Relaxed structures: W2Mo2Se3Te5

Biaxial strain was applied to W2Mo2Se3Te5 in the (001) plane. Positive strain is tensile. Indices refer to the conventional cell of the ordered crystal (Pm). The atoms and the rest of the lattice relaxed, so that the only stress is the imposed one.

W2Mo2Se3Te5 (Pm), -1.5% biaxial strain in the (001) plane, relaxed in r2SCAN+D3(BJ):
{"group": "Pm", "cell": {"a": 6.049, "b": 3.369, "c": 13.938, "beta": 90.96}, "sites": [["Mo", "1a", 0.9591, 0, 0.0016], ["Mo", "1b", 0.0468, 0.5, 0.5302], ["Se", "1a", 0.1547, 0, 0.6569], ["Se", "1b", 0.1939, 0.5, 0.9027], ["Se", "1b", 0.6534, 0.5, 0.6149], ["Te", "1a", 0.3504, 0, 0.1079], ["Te", "1a", 0.6861, 0, 0.8444], ["Te", "1a", 0.7962, 0, 0.4098], ["Te", "1b", 0.303, 0.5, 0.373], ["Te", "1b", 0.8562, 0.5, 0.1444], ["W", "1a", 0.4139, 0, 0.5165], ["W", "1b", 0.5861, 0.5, 0.9882]]}

W2Mo2Se3Te5 (Pm), -1.5% biaxial strain in the (001) plane, relaxed in PBE+D3(BJ):
{"group": "Pm", "cell": {"a": 6.034, "b": 3.345, "c": 13.454, "beta": 91.19}, "sites": [["Mo", "1a", 0.965, 0, 0.0013], ["Mo", "1b", 0.04, 0.5, 0.5314], ["Se", "1a", 0.1529, 0, 0.6639], ["Se", "1b", 0.199, 0.5, 0.8983], ["Se", "1b", 0.6511, 0.5, 0.6183], ["Te", "1a", 0.356, 0, 0.1122], ["Te", "1a", 0.6918, 0, 0.8375], ["Te", "1a", 0.7895, 0, 0.4058], ["Te", "1b", 0.2944, 0.5, 0.367], ["Te", "1b", 0.8615, 0.5, 0.1506], ["W", "1a", 0.4085, 0, 0.5169], ["W", "1b", 0.5903, 0.5, 0.9873]]}

W2Mo2Se3Te5 (Pm), -0.75% biaxial strain in the (001) plane, relaxed in r2SCAN+D3(BJ):
{"group": "Pm", "cell": {"a": 6.095, "b": 3.394, "c": 13.837, "beta": 91.19}, "sites": [["Mo", "1a", 0.9622, 0, 0.0011], ["Mo", "1b", 0.0441, 0.5, 0.5307], ["Se", "1a", 0.1527, 0, 0.6578], ["Se", "1b", 0.196, 0.5, 0.9026], ["Se", "1b", 0.6507, 0.5, 0.6149], ["Te", "1a", 0.3548, 0, 0.1073], ["Te", "1a", 0.6875, 0, 0.8436], ["Te", "1a", 0.7924, 0, 0.4105], ["Te", "1b", 0.2992, 0.5, 0.3732], ["Te", "1b", 0.8606, 0.5, 0.1442], ["W", "1a", 0.4104, 0, 0.5171], ["W", "1b", 0.5894, 0.5, 0.9876]]}

W2Mo2Se3Te5 (Pm), -0.75% biaxial strain in the (001) plane, relaxed in PBE+D3(BJ):
{"group": "Pm", "cell": {"a": 6.08, "b": 3.371, "c": 13.353, "beta": 91.4}, "sites": [["Mo", "1a", 0.9655, 0, 0.0012], ["Mo", "1b", 0.04, 0.5, 0.5316], ["Se", "1a", 0.1531, 0, 0.6646], ["Se", "1b", 0.1985, 0.5, 0.8985], ["Se", "1b", 0.6512, 0.5, 0.618], ["Te", "1a", 0.3577, 0, 0.1117], ["Te", "1a", 0.6909, 0, 0.8369], ["Te", "1a", 0.7883, 0, 0.4062], ["Te", "1b", 0.2932, 0.5, 0.3668], ["Te", "1b", 0.863, 0.5, 0.1508], ["W", "1a", 0.4075, 0, 0.5172], ["W", "1b", 0.5911, 0.5, 0.987]]}

W2Mo2Se3Te5 (Pm), +0.75% biaxial strain in the (001) plane, relaxed in r2SCAN+D3(BJ):
{"group": "Pm", "cell": {"a": 6.187, "b": 3.446, "c": 13.63, "beta": 91.37}, "sites": [["Mo", "1a", 0.9619, 0, 0], ["Mo", "1b", 0.0451, 0.5, 0.5316], ["Se", "1a", 0.1535, 0, 0.6595], ["Se", "1b", 0.1946, 0.5, 0.9022], ["Se", "1b", 0.6506, 0.5, 0.615], ["Te", "1a", 0.3558, 0, 0.106], ["Te", "1a", 0.6852, 0, 0.8419], ["Te", "1a", 0.7927, 0, 0.4118], ["Te", "1b", 0.2997, 0.5, 0.3735], ["Te", "1b", 0.8615, 0.5, 0.144], ["W", "1a", 0.4101, 0, 0.5183], ["W", "1b", 0.5893, 0.5, 0.9868]]}

W2Mo2Se3Te5 (Pm), +0.75% biaxial strain in the (001) plane, relaxed in PBE+D3(BJ):
{"group": "Pm", "cell": {"a": 6.172, "b": 3.421, "c": 13.173, "beta": 91.64}, "sites": [["Mo", "1a", 0.9663, 0, 0.0012], ["Mo", "1b", 0.04, 0.5, 0.5316], ["Se", "1a", 0.1528, 0, 0.6651], ["Se", "1b", 0.1982, 0.5, 0.8994], ["Se", "1b", 0.6506, 0.5, 0.617], ["Te", "1a", 0.36, 0, 0.111], ["Te", "1a", 0.6897, 0, 0.8364], ["Te", "1a", 0.7868, 0, 0.407], ["Te", "1b", 0.2922, 0.5, 0.3662], ["Te", "1b", 0.8651, 0.5, 0.1515], ["W", "1a", 0.4059, 0, 0.5173], ["W", "1b", 0.5924, 0.5, 0.9871]]}

W2Mo2Se3Te5 (Pm), +1.5% biaxial strain in the (001) plane, relaxed in r2SCAN+D3(BJ):
{"group": "Pm", "cell": {"a": 6.233, "b": 3.471, "c": 13.539, "beta": 91.46}, "sites": [["Mo", "1a", 0.9629, 0, 0.9998], ["Mo", "1b", 0.0446, 0.5, 0.5318], ["Se", "1a", 0.1529, 0, 0.6598], ["Se", "1b", 0.1949, 0.5, 0.9023], ["Se", "1b", 0.6493, 0.5, 0.6149], ["Te", "1a", 0.3574, 0, 0.1057], ["Te", "1a", 0.6852, 0, 0.8416], ["Te", "1a", 0.7918, 0, 0.4122], ["Te", "1b", 0.2987, 0.5, 0.3733], ["Te", "1b", 0.863, 0.5, 0.1441], ["W", "1a", 0.409, 0, 0.5185], ["W", "1b", 0.5903, 0.5, 0.9866]]}

W2Mo2Se3Te5 (Pm), +1.5% biaxial strain in the (001) plane, relaxed in PBE+D3(BJ):
{"group": "Pm", "cell": {"a": 6.218, "b": 3.447, "c": 13.083, "beta": 91.75}, "sites": [["Mo", "1a", 0.9667, 0, 0.0015], ["Mo", "1b", 0.04, 0.5, 0.5313], ["Se", "1a", 0.1527, 0, 0.6651], ["Se", "1b", 0.1981, 0.5, 0.8999], ["Se", "1b", 0.6501, 0.5, 0.6164], ["Te", "1a", 0.3611, 0, 0.1108], ["Te", "1a", 0.6892, 0, 0.8363], ["Te", "1a", 0.7862, 0, 0.4071], ["Te", "1b", 0.2918, 0.5, 0.3657], ["Te", "1b", 0.866, 0.5, 0.152], ["W", "1a", 0.4053, 0, 0.5171], ["W", "1b", 0.5928, 0.5, 0.9873]]}

W2Mo2Se3Te5 (Pm), +1.5% biaxial strain in the (001) plane, other dimensions held, relaxed in r2SCAN+D3(BJ):
{"group": "Pm", "cell": {"a": 6.233, "b": 3.471, "c": 13.726, "beta": 91.37}, "sites": [["Mo", "1a", 0.9616, 0, 0.9995], ["Mo", "1b", 0.0459, 0.5, 0.5318], ["Se", "1a", 0.1534, 0, 0.6582], ["Se", "1b", 0.194, 0.5, 0.9032], ["Se", "1b", 0.6501, 0.5, 0.6143], ["Te", "1a", 0.3556, 0, 0.1043], ["Te", "1a", 0.6844, 0, 0.8432], ["Te", "1a", 0.7935, 0, 0.4135], ["Te", "1b", 0.3006, 0.5, 0.3754], ["Te", "1b", 0.8613, 0.5, 0.142], ["W", "1a", 0.4105, 0, 0.5187], ["W", "1b", 0.5891, 0.5, 0.9865]]}

W2Mo2Se3Te5 (Pm), +1.5% biaxial strain in the (001) plane, other dimensions held, relaxed in PBE+D3(BJ):
{"group": "Pm", "cell": {"a": 6.218, "b": 3.447, "c": 13.26, "beta": 91.56}, "sites": [["Mo", "1a", 0.9645, 0, 0.0007], ["Mo", "1b", 0.0422, 0.5, 0.5317], ["Se", "1a", 0.1536, 0, 0.6638], ["Se", "1b", 0.1967, 0.5, 0.9004], ["Se", "1b", 0.6513, 0.5, 0.6162], ["Te", "1a", 0.358, 0, 0.1092], ["Te", "1a", 0.688, 0, 0.8375], ["Te", "1a", 0.7892, 0, 0.4087], ["Te", "1b", 0.2947, 0.5, 0.368], ["Te", "1b", 0.8634, 0.5, 0.1496], ["W", "1a", 0.4076, 0, 0.5176], ["W", "1b", 0.5909, 0.5, 0.9869]]}
